Relaxed structures: Ge3Si5

In Ge3Si5, one Si atom in 20 (site 3 of 5) was replaced by P or Sb. All runs used one cell of 32 atoms, in which the atoms and the lattice relaxed.

Ge3Si5 (P2/m), relaxed in r2SCAN (our DFT code):
{"group": "P2/m", "cell": {"a": 6.761, "b": 3.906, "c": 12.942, "beta": 100.02}, "sites": [["Ge", "2m", 0.0319, 0, 0.0957], ["Ge", "2m", 0.2155, 0, 0.6577], ["Ge", "2m", 0.4647, 0, 0.4046], ["Si", "2m", 0.2853, 0, 0.8457], ["Si", "2n", 0.0282, 0.5, 0.593], ["Si", "2n", 0.2222, 0.5, 0.1575], ["Si", "2n", 0.2772, 0.5, 0.3425], ["Si", "2n", 0.4692, 0.5, 0.9066]]}

Ge3Si5 (P2/m), relaxed in PBEsol (our DFT code):
{"group": "P2/m", "cell": {"a": 6.752, "b": 3.901, "c": 12.924, "beta": 100.03}, "sites": [["Ge", "2m", 0.032, 0, 0.0957], ["Ge", "2m", 0.2155, 0, 0.6578], ["Ge", "2m", 0.4645, 0, 0.4045], ["Si", "2m", 0.2857, 0, 0.8459], ["Si", "2n", 0.0281, 0.5, 0.5929], ["Si", "2n", 0.2224, 0.5, 0.1576], ["Si", "2n", 0.2769, 0.5, 0.3424], ["Si", "2n", 0.4692, 0.5, 0.9067]]}

Ge3Si5 (P2/m), relaxed in SG4 (VASP):
{"group": "P2/m", "cell": {"a": 6.731, "b": 3.889, "c": 12.883, "beta": 100.03}, "sites": [["Ge", "2m", 0.0319, 0, 0.0958], ["Ge", "2m", 0.2154, 0, 0.6579], ["Ge", "2m", 0.4644, 0, 0.4045], ["Si", "2m", 0.2858, 0, 0.846], ["Si", "2n", 0.0281, 0.5, 0.5929], ["Si", "2n", 0.2225, 0.5, 0.1576], ["Si", "2n", 0.2768, 0.5, 0.3424], ["Si", "2n", 0.4693, 0.5, 0.9067]]}

Ge3Si5 (P2/m), relaxed in r2SCAN+SOC (our DFT code):
{"group": "P2/m", "cell": {"a": 6.761, "b": 3.906, "c": 12.942, "beta": 100.02}, "sites": [["Ge", "2m", 0.0319, 0, 0.0957], ["Ge", "2m", 0.2155, 0, 0.6577], ["Ge", "2m", 0.4647, 0, 0.4046], ["Si", "2m", 0.2853, 0, 0.8457], ["Si", "2n", 0.0282, 0.5, 0.593], ["Si", "2n", 0.2222, 0.5, 0.1575], ["Si", "2n", 0.2772, 0.5, 0.3425], ["Si", "2n", 0.4692, 0.5, 0.9066]]}

Ge3Si5 (P2/m), relaxed in HSE06 (our DFT code):
{"group": "P2/m", "cell": {"a": 6.764, "b": 3.907, "c": 12.953, "beta": 100.0}, "sites": [["Ge", "2m", 0.0319, 0, 0.0957], ["Ge", "2m", 0.2155, 0, 0.6578], ["Ge", "2m", 0.4646, 0, 0.4046], ["Si", "2m", 0.2856, 0, 0.8459], ["Si", "2n", 0.028, 0.5, 0.593], ["Si", "2n", 0.2225, 0.5, 0.1576], ["Si", "2n", 0.2769, 0.5, 0.3424], ["Si", "2n", 0.4692, 0.5, 0.9067]]}

Ge3Si5 (P2/m), relaxed in LDA (CP2K):
{"group": "P2/m", "cell": {"a": 6.683, "b": 3.862, "c": 12.795, "beta": 100.04}, "sites": [["Ge", "2m", 0.0319, 0, 0.0954], ["Ge", "2m", 0.2159, 0, 0.6576], ["Ge", "2m", 0.4652, 0, 0.4048], ["Si", "2m", 0.285, 0, 0.8456], ["Si", "2n", 0.0284, 0.5, 0.593], ["Si", "2n", 0.222, 0.5, 0.1575], ["Si", "2n", 0.2775, 0.5, 0.3426], ["Si", "2n", 0.4692, 0.5, 0.9066]]}

P substituting for Si (site 3 of 5) in Ge3Si5 (P2/m), 1 in 20, relaxed in r2SCAN (our DFT code):
32
Lattice="-6.7689 3.8969 -0.0089 -6.7689 -3.8969 -0.0089 4.5294 0 12.7041" pbc="T T T"
Si -3.398 -1.94 1.185
Ge -6.722 0 1.203
Ge 0 0 1.216
Si -3.398 1.94 1.185
P -9.054 0 1.925
Si -5.612 -1.967 2.006
Si -2.272 0 1.962
Si -5.612 1.967 2.006
Si -5.662 -1.943 4.344
Ge -9.002 0 4.329
Ge -2.23 0 4.346
Si -5.662 1.943 4.344
Si -7.866 -1.955 5.143
Ge -11.313 0 5.108
Ge -4.532 0 5.134
Si -7.866 1.955 5.143
Si -1.143 -1.955 7.522
Si -1.143 1.955 7.522
Ge -4.479 0 7.561
Ge 2.297 0 7.562
Si -3.348 -1.948 8.343
Ge -6.784 0 8.341
Si -3.348 1.948 8.343
Ge -0.016 0 8.351
Si -3.394 -1.953 10.693
Si -6.73 0 10.734
Si -3.394 1.953 10.693
Si 0.04 0 10.773
Si -5.616 -1.94 11.509
Ge -9.009 0 11.47
Ge -2.254 0 11.472
Si -5.616 1.94 11.509

P substituting for Si (site 3 of 5) in Ge3Si5 (P2/m), 1 in 20, relaxed in PBEsol (our DFT code):
32
Lattice="-6.7602 3.8917 -0.0095 -6.7602 -3.8917 -0.0095 4.5247 0 12.6862" pbc="T T T"
Si -3.391 -1.941 1.183
Ge -6.715 0 1.2
Ge -0.001 0 1.213
Si -3.391 1.941 1.183
P -9.04 0 1.92
Si -5.604 -1.966 2.004
Si -2.27 0 1.957
Si -5.604 1.966 2.004
Si -5.657 -1.94 4.337
Ge -8.99 0 4.321
Ge -2.227 0 4.338
Si -5.657 1.94 4.337
Si -7.856 -1.952 5.136
Ge -11.301 0 5.099
Ge -4.526 0 5.126
Si -7.856 1.952 5.136
Si -1.141 -1.952 7.512
Si -1.141 1.952 7.512
Ge -4.473 0 7.552
Ge 2.296 0 7.552
Si -3.341 -1.946 8.331
Ge -6.776 0 8.329
Ge -0.016 0 8.343
Si -3.341 1.946 8.331
Si -3.389 -1.951 10.675
Si -6.718 0 10.719
Si -3.389 1.951 10.675
Si 0.043 0 10.764
Ge -8.995 0 11.45
Si -5.606 -1.936 11.492
Ge -2.251 0 11.452
Si -5.606 1.936 11.492

P substituting for Si (site 3 of 5) in Ge3Si5 (P2/m), 1 in 20, relaxed in SG4 (VASP):
32
Lattice="-6.7387 3.8785 -0.0097 -6.7387 -3.8785 -0.0097 4.5107 0 12.6392" pbc="T T T"
Si -3.38 -1.936 1.178
Ge -6.694 0 1.197
Ge -0.002 0 1.211
Si -3.38 1.936 1.178
P -9.011 0 1.91
Si -2.264 0 1.948
Si -5.585 -1.96 1.996
Si -5.585 1.96 1.996
Si -5.639 -1.933 4.321
Ge -8.962 0 4.299
Ge -2.219 0 4.322
Si -5.639 1.933 4.321
Si -7.832 -1.944 5.116
Ge -11.265 0 5.077
Ge -4.512 0 5.107
Si -7.832 1.944 5.116
Si -1.138 -1.945 7.483
Ge -4.458 0 7.525
Ge 2.29 0 7.525
Si -1.138 1.945 7.483
Si -3.329 -1.939 8.3
Ge -6.755 0 8.3
Ge -0.016 0 8.314
Si -3.329 1.939 8.3
Si -3.379 -1.946 10.636
Si -3.379 1.946 10.636
Si -6.696 0 10.681
Si 0.043 0 10.728
Si -5.587 -1.929 11.45
Ge -8.965 0 11.408
Ge -2.246 0 11.408
Si -5.587 1.929 11.45

P substituting for Si (site 3 of 5) in Ge3Si5 (P2/m), 1 in 20, relaxed in r2SCAN+SOC (our DFT code):
32
Lattice="-6.7687 3.8968 -0.0088 -6.7687 -3.8968 -0.0088 4.5291 0 12.7036" pbc="T T T"
Si -3.397 -1.94 1.185
Ge -6.721 0 1.203
Ge 0 0 1.216
Si -3.397 1.94 1.185
P -9.054 0 1.925
Si -5.612 -1.967 2.006
Si -2.272 0 1.962
Si -5.612 1.967 2.006
Si -5.661 -1.943 4.344
Ge -9.002 0 4.329
Ge -2.23 0 4.345
Si -5.661 1.943 4.344
Si -7.866 -1.954 5.143
Ge -11.313 0 5.109
Ge -4.531 0 5.134
Si -7.866 1.954 5.143
Si -1.143 -1.955 7.522
Si -1.143 1.955 7.522
Ge -4.479 0 7.561
Ge 2.297 0 7.562
Si -3.348 -1.948 8.343
Ge -6.784 0 8.341
Si -3.348 1.948 8.343
Ge -0.016 0 8.35
Si -3.394 -1.953 10.693
Si -6.73 0 10.734
Si -3.394 1.953 10.693
Si 0.04 0 10.772
Si -5.616 -1.94 11.508
Ge -9.008 0 11.47
Ge -2.254 0 11.472
Si -5.616 1.94 11.508

P substituting for Si (site 3 of 5) in Ge3Si5 (P2/m), 1 in 20, relaxed in HSE06 (our DFT code):
32
Lattice="-6.7709 3.8979 -0.0098 -6.7709 -3.8979 -0.0098 4.5324 0 12.7126" pbc="T T T"
Si -3.397 -1.942 1.186
Ge -6.723 0 1.204
Ge -0.001 0 1.217
Si -3.397 1.942 1.186
P -9.055 0 1.923
Si -5.612 -1.968 2.008
Si -2.274 0 1.961
Si -5.612 1.968 2.008
Si -5.665 -1.943 4.346
Ge -9.005 0 4.325
Ge -2.23 0 4.347
Si -5.665 1.943 4.346
Si -7.868 -1.954 5.145
Ge -11.318 0 5.108
Ge -4.533 0 5.136
Si -7.868 1.954 5.145
Si -1.143 -1.955 7.526
Si -1.143 1.955 7.526
Ge -4.48 0 7.566
Ge 2.299 0 7.566
Si -3.347 -1.949 8.349
Ge -6.787 0 8.346
Si -3.347 1.949 8.349
Ge -0.015 0 8.357
Si -3.395 -1.954 10.699
Si -6.729 0 10.742
Si -3.395 1.954 10.699
Si 0.043 0 10.783
Si -5.616 -1.94 11.517
Ge -9.01 0 11.476
Ge -2.254 0 11.478
Si -5.616 1.94 11.517

P substituting for Si (site 3 of 5) in Ge3Si5 (P2/m), 1 in 20, relaxed in LDA (CP2K):
32
Lattice="-6.691 3.8517 -0.0079 -6.691 -3.8517 -0.0079 4.4755 0 12.5586" pbc="T T T"
Si -3.358 -1.918 1.171
Ge -6.644 0 1.186
Ge -0.001 0 1.198
Si -3.358 1.918 1.171
P -8.944 0 1.908
Si -2.242 0 1.943
Si -5.55 -1.946 1.984
Si -5.55 1.946 1.984
Si -5.596 -1.92 4.298
Ge -8.902 0 4.285
Ge -2.209 0 4.3
Si -5.596 1.92 4.298
Si -7.778 -1.932 5.086
Ge -11.181 0 5.054
Ge -4.478 0 5.079
Si -7.778 1.932 5.086
Si -1.13 -1.932 7.438
Si -1.13 1.932 7.438
Ge -4.432 0 7.473
Ge 2.267 0 7.473
Si -3.313 -1.925 8.246
Ge -6.704 0 8.245
Si -3.313 1.925 8.246
Ge -0.014 0 8.255
Si -3.354 -1.931 10.571
Si -6.656 0 10.61
Si -3.354 1.931 10.571
Si 0.036 0 10.65
Ge -8.907 0 11.342
Ge -2.231 0 11.343
Si -5.551 -1.916 11.377
Si -5.551 1.916 11.377

Sb substituting for Si (site 3 of 5) in Ge3Si5 (P2/m), 1 in 20, relaxed in r2SCAN (our DFT code):
32
Lattice="-6.8121 3.9218 -0.0079 -6.8121 -3.9218 -0.0079 4.5563 0 12.815" pbc="T T T"
Si -3.494 -1.817 1.118
Ge -6.625 0 1.136
Si -3.494 1.817 1.118
Ge -0.001 0 1.207
Si -5.656 -1.983 2.029
Sb -9.099 0 1.968
Si -2.28 0 1.982
Si -5.656 1.983 2.029
Si -5.695 -1.953 4.389
Ge -2.246 0 4.39
Si -5.695 1.953 4.389
Ge -9.049 0 4.59
Si -7.898 -1.993 5.239
Ge -11.409 0 5.2
Ge -4.56 0 5.19
Si -7.898 1.993 5.239
Si -1.147 -1.955 7.613
Ge -4.509 0 7.635
Si -1.147 1.955 7.613
Ge 2.299 0 7.654
Si -3.37 -1.96 8.419
Ge -6.83 0 8.415
Ge -0.019 0 8.421
Si -3.37 1.96 8.419
Si -3.421 -1.967 10.779
Si -6.778 0 10.822
Si 0.037 0 10.803
Si -3.421 1.967 10.779
Ge -2.252 0 11.521
Si -5.667 -1.973 11.563
Ge -9.07 0 11.558
Si -5.667 1.973 11.563

Sb substituting for Si (site 3 of 5) in Ge3Si5 (P2/m), 1 in 20, relaxed in PBEsol (our DFT code):
32
Lattice="-6.8025 3.9162 -0.0073 -6.8025 -3.9162 -0.0073 4.5487 0 12.7956" pbc="T T T"
Si -3.491 -1.813 1.115
Ge -6.609 0 1.132
Si -3.491 1.813 1.115
Ge -0.003 0 1.202
Si -5.648 -1.984 2.03
Sb -9.083 0 1.966
Si -2.276 0 1.98
Si -5.648 1.984 2.03
Si -5.689 -1.949 4.383
Ge -2.244 0 4.383
Si -5.689 1.949 4.383
Ge -9.037 0 4.588
Si -7.886 -1.992 5.233
Ge -11.397 0 5.192
Ge -4.555 0 5.184
Si -7.886 1.992 5.233
Si -1.148 -1.952 7.602
Ge -4.503 0 7.627
Ge 2.295 0 7.643
Si -1.148 1.952 7.602
Si -3.364 -1.958 8.407
Ge -6.823 0 8.403
Ge -0.02 0 8.41
Si -3.364 1.958 8.407
Si -3.419 -1.965 10.762
Si -6.767 0 10.808
Si 0.038 0 10.791
Si -3.419 1.965 10.762
Si -5.659 -1.969 11.545
Ge -9.058 0 11.537
Ge -2.251 0 11.499
Si -5.659 1.969 11.545

Sb substituting for Si (site 3 of 5) in Ge3Si5 (P2/m), 1 in 20, relaxed in SG4 (VASP):
32
Lattice="-6.7815 3.9034 -0.0067 -6.7815 -3.9034 -0.0067 4.5337 0 12.7515" pbc="T T T"
Si -3.483 -1.802 1.11
Ge -6.582 0 1.126
Si -3.483 1.802 1.11
Ge -0.003 0 1.197
Si -5.631 -1.979 2.025
Sb -9.054 0 1.957
Si -2.268 0 1.975
Si -5.631 1.979 2.025
Si -5.673 -1.942 4.368
Ge -2.236 0 4.369
Si -5.673 1.942 4.368
Ge -9.009 0 4.576
Si -7.861 -1.986 5.216
Ge -11.364 0 5.174
Ge -4.541 0 5.167
Si -7.861 1.986 5.216
Si -1.145 -1.946 7.576
Ge -4.489 0 7.603
Ge 2.288 0 7.618
Si -1.145 1.946 7.576
Si -3.354 -1.952 8.379
Ge -6.803 0 8.376
Ge -0.021 0 8.382
Si -3.354 1.952 8.379
Si -3.411 -1.96 10.725
Si -3.411 1.96 10.725
Si -6.746 0 10.773
Si 0.036 0 10.754
Si -5.643 -1.963 11.505
Ge -9.031 0 11.497
Ge -2.247 0 11.457
Si -5.643 1.963 11.505

Sb substituting for Si (site 3 of 5) in Ge3Si5 (P2/m), 1 in 20, relaxed in r2SCAN+SOC (our DFT code):
32
Lattice="-6.8119 3.9216 -0.008 -6.8119 -3.9216 -0.008 4.5564 0 12.8145" pbc="T T T"
Si -3.494 -1.816 1.118
Ge -6.625 0 1.136
Si -3.494 1.816 1.118
Ge -0.001 0 1.207
Si -5.655 -1.982 2.029
Sb -9.098 0 1.967
Si -2.28 0 1.982
Si -5.655 1.982 2.029
Si -5.695 -1.953 4.388
Ge -2.246 0 4.39
Si -5.695 1.953 4.388
Ge -9.049 0 4.589
Si -7.897 -1.993 5.239
Ge -11.408 0 5.2
Ge -4.56 0 5.19
Si -7.897 1.993 5.239
Si -1.147 -1.955 7.612
Ge -4.508 0 7.634
Si -1.147 1.955 7.612
Ge 2.299 0 7.653
Si -3.37 -1.96 8.419
Ge -6.829 0 8.415
Ge -0.019 0 8.42
Si -3.37 1.96 8.419
Si -3.421 -1.967 10.778
Si -6.778 0 10.822
Si 0.037 0 10.802
Si -3.421 1.967 10.778
Ge -2.252 0 11.52
Si -5.667 -1.973 11.562
Ge -9.07 0 11.557
Si -5.667 1.973 11.562

Sb substituting for Si (site 3 of 5) in Ge3Si5 (P2/m), 1 in 20, relaxed in HSE06 (our DFT code):
32
Lattice="-6.8133 3.9227 -0.0093 -6.8133 -3.9227 -0.0093 4.5598 0 12.8207" pbc="T T T"
Si -3.495 -1.817 1.118
Ge -6.627 0 1.138
Si -3.495 1.817 1.118
Ge -0.001 0 1.208
Si -5.655 -1.983 2.031
Sb -9.103 0 1.96
Si -2.281 0 1.981
Si -5.655 1.983 2.031
Si -5.696 -1.953 4.39
Ge -2.245 0 4.391
Si -5.696 1.953 4.39
Ge -9.049 0 4.58
Si -7.896 -1.993 5.239
Ge -11.409 0 5.197
Ge -4.56 0 5.19
Si -7.896 1.993 5.239
Si -1.146 -1.956 7.615
Ge -4.508 0 7.637
Si -1.146 1.956 7.615
Ge 2.301 0 7.656
Si -3.368 -1.961 8.422
Ge -6.83 0 8.418
Ge -0.018 0 8.425
Si -3.368 1.961 8.422
Si -3.421 -1.968 10.783
Si -6.775 0 10.827
Si 0.04 0 10.811
Si -3.421 1.968 10.783
Ge -2.252 0 11.526
Si -5.665 -1.973 11.568
Ge -9.07 0 11.56
Si -5.665 1.973 11.568

Sb substituting for Si (site 3 of 5) in Ge3Si5 (P2/m), 1 in 20, relaxed in LDA (CP2K):
32
Lattice="-6.7337 3.8762 -0.0054 -6.7337 -3.8762 -0.0054 4.4994 0 12.6669" pbc="T T T"
Si -3.455 -1.793 1.105
Ge -6.547 0 1.121
Si -3.455 1.793 1.105
Ge -0.001 0 1.187
Si -5.593 -1.962 2.009
Sb -8.991 0 1.951
Si -2.248 0 1.966
Si -5.593 1.962 2.009
Si -5.629 -1.929 4.343
Ge -2.226 0 4.345
Si -5.629 1.929 4.343
Ge -8.951 0 4.545
Ge -11.278 0 5.148
Ge -4.506 0 5.136
Si -7.809 -1.971 5.182
Si -7.809 1.971 5.182
Si -1.136 -1.933 7.528
Ge -4.463 0 7.548
Si -1.136 1.933 7.528
Ge 2.266 0 7.563
Si -3.336 -1.938 8.322
Ge -6.751 0 8.318
Ge -0.019 0 8.322
Si -3.336 1.938 8.322
Si -3.383 -1.945 10.657
Si -6.705 0 10.698
Si 0.031 0 10.677
Si -3.383 1.945 10.657
Si -5.605 -1.949 11.43
Ge -8.97 0 11.429
Ge -2.231 0 11.39
Si -5.605 1.949 11.43
